Relaxed structures: YCuSnS3

In YCuSnS3, every Y atom was replaced by Sc, In, La or Lu. Each began in the structure of YCuSnS3, and the atoms and the lattice relaxed within its symmetry.

InCuSnS3 (P21/m), relaxed in r2SCAN:
{"group": "P2_1/m", "cell": {"a": 3.967, "b": 10.341, "c": 6.389, "beta": 106.69}, "sites": [["Cu", "2e", 0.4531, 0.25, 0.0901], ["In", "2a", 0, 0, 0], ["S", "2e", 0.1075, 0.75, 0.1563], ["S", "4f", 0.3385, 0.5603, 0.732], ["Sn", "2e", 0.0992, 0.25, 0.4892]]}

InCuSnS3 (P21/m), relaxed in HSE06:
{"group": "P2_1/m", "cell": {"a": 3.973, "b": 10.292, "c": 6.416, "beta": 106.13}, "sites": [["Cu", "2e", 0.4556, 0.25, 0.0673], ["In", "2a", 0, 0, 0], ["S", "2e", 0.1105, 0.75, 0.1638], ["S", "4f", 0.3371, 0.5611, 0.7354], ["Sn", "2e", 0.0958, 0.25, 0.4844]]}

ScCuSnS3 (P21/m), held on the lattice of YCuSnS3, relaxed in PBEsol:
{"group": "P2_1/m", "cell": {"a": 3.883, "b": 10.085, "c": 6.62, "beta": 106.65}, "sites": [["Cu", "2e", 0.4456, 0.75, 0.9441], ["S", "2e", 0.0587, 0.75, 0.1488], ["S", "4f", 0.3778, 0.5605, 0.7416], ["Sc", "2a", 0, 0, 0], ["Sn", "2e", 0.3994, 0.25, 0.4871]]}

ScCuSnS3 (P21/m), held on the lattice of YCuSnS3, relaxed in r2SCAN:
{"group": "P2_1/m", "cell": {"a": 4.005, "b": 10.277, "c": 6.707, "beta": 106.36}, "sites": [["Cu", "2e", 0.4497, 0.75, 0.9539], ["S", "2e", 0.0591, 0.75, 0.15], ["S", "4f", 0.3883, 0.5629, 0.7514], ["Sc", "2a", 0, 0, 0], ["Sn", "2e", 0.4373, 0.25, 0.4852]]}

ScCuSnS3 (P21/m), held on the lattice of YCuSnS3, relaxed in HSE06:
{"group": "P2_1/m", "cell": {"a": 4.019, "b": 10.251, "c": 6.71, "beta": 106.22}, "sites": [["Cu", "2e", 0.4522, 0.75, 0.9583], ["S", "2e", 0.06, 0.75, 0.1545], ["S", "4f", 0.3917, 0.5615, 0.7529], ["Sc", "2a", 0, 0, 0], ["Sn", "2e", 0.4377, 0.25, 0.4842]]}
